Relaxed structures: Sr2TiMnO6

Shear strain was applied to Sr2TiMnO6 between [001] and [110]. The strain is the decrease of the right angle between them, in hundredths of a radian. Only the atoms relaxed in the strained cells.

Sr2TiMnO6 (Fm-3m), +1.8% shear strain between [001] and [110], spin-polarized, relaxed in LDA (VASP):
{"group": "C2/m", "cell": {"a": 9.219, "b": 5.368, "c": 5.369, "beta": 124.58}, "sites": [["Mn", "2a", 0, 0, 0], ["O", "4i", 0.2459, 0, 0.2459], ["O", "8j", 0, 0.2459, 0.7541], ["Sr", "4i", 0.25, 0.5, 0.2491], ["Ti", "2d", 0, 0.5, 0.5]]}

Sr2TiMnO6 (Fm-3m), +3.6% shear strain between [001] and [110], spin-polarized, relaxed in LDA (VASP):
{"group": "C2/m", "cell": {"a": 9.141, "b": 5.368, "c": 5.369, "beta": 123.88}, "sites": [["Mn", "2a", 0, 0, 0], ["O", "4i", 0.2459, 0, 0.2459], ["O", "8j", 0.0001, 0.2459, 0.7542], ["Sr", "4i", 0.2499, 0.5, 0.2482], ["Ti", "2d", 0, 0.5, 0.5]]}

Sr2TiMnO6 (Fm-3m), +5.4% shear strain between [001] and [110], spin-polarized, relaxed in LDA (VASP):
{"group": "C2/m", "cell": {"a": 9.062, "b": 5.368, "c": 5.37, "beta": 123.19}, "sites": [["Mn", "2a", 0, 0, 0], ["O", "4i", 0.2459, 0, 0.2462], ["O", "8j", 0.0002, 0.246, 0.7544], ["Sr", "4i", 0.2498, 0.5, 0.2471], ["Ti", "2d", 0, 0.5, 0.5]]}
